Relaxed structures: As

In pure As, every As atom was replaced by P or Sb. Each began in the structure of As, and the atoms and the lattice relaxed within its symmetry.

As (R-3m), relaxed in rev-vdW-DF2 (VASP):
{"group": "R-3m", "cell": {"a": 3.71, "c": 23.625}, "sites": [["As", "6c", 0, 0, 0.1062], ["As", "6c", 0, 0, 0.2845]]}

As (R-3m), relaxed in r2SCAN+D3(BJ) (GPAW):
{"group": "R-3m", "cell": {"a": 3.643, "c": 24.595}, "sites": [["As", "6c", 0, 0, 0.1055], ["As", "6c", 0, 0, 0.282]]}

As (R-3m), relaxed in HSE06+D3(BJ) (VASP):
{"group": "R-3m", "cell": {"a": 3.618, "c": 22.687}, "sites": [["As", "6c", 0, 0, 0.1065], ["As", "6c", 0, 0, 0.285]]}

As (R-3m), relaxed in LDA (SIESTA):
{"group": "R-3m", "cell": {"a": 3.701, "c": 22.735}, "sites": [["As", "6c", 0, 0, 0.1073], ["As", "6c", 0, 0, 0.2854]]}

P (R-3m), relaxed in rev-vdW-DF2 (VASP):
{"group": "R-3m", "cell": {"a": 3.384, "c": 21.88}, "sites": [["P", "6c", 0, 0, 0.2108], ["P", "6c", 0, 0, 0.4019]]}

P (R-3m), relaxed in HSE06+D3(BJ) (VASP):
{"group": "R-3m", "cell": {"a": 3.315, "c": 20.875}, "sites": [["P", "6c", 0, 0, 0.0983], ["P", "6c", 0, 0, 0.2901]]}

P (R-3m), relaxed in LDA (SIESTA):
{"group": "R-3m", "cell": {"a": 3.349, "c": 20.96}, "sites": [["P", "6c", 0, 0, 0.1002], ["P", "6c", 0, 0, 0.2901]]}

Sb (R-3m), relaxed in rev-vdW-DF2 (VASP):
{"group": "R-3m", "cell": {"a": 4.239, "c": 25.158}, "sites": [["Sb", "6c", 0, 0, 0.1105], ["Sb", "6c", 0, 0, 0.2867]]}

Sb (R-3m), relaxed in r2SCAN+D3(BJ) (GPAW):
{"group": "R-3m", "cell": {"a": 4.197, "c": 25.449}, "sites": [["Sb", "6c", 0, 0, 0.1082], ["Sb", "6c", 0, 0, 0.2866]]}

Sb (R-3m), relaxed in HSE06+D3(BJ) (VASP):
{"group": "R-3m", "cell": {"a": 4.118, "c": 24.121}, "sites": [["Sb", "6c", 0, 0, 0.1119], ["Sb", "6c", 0, 0, 0.2874]]}

Sb (R-3m), relaxed in LDA (SIESTA):
{"group": "R-3m", "cell": {"a": 4.202, "c": 24.423}, "sites": [["Sb", "6c", 0, 0, 0.1115], ["Sb", "6c", 0, 0, 0.2875]]}
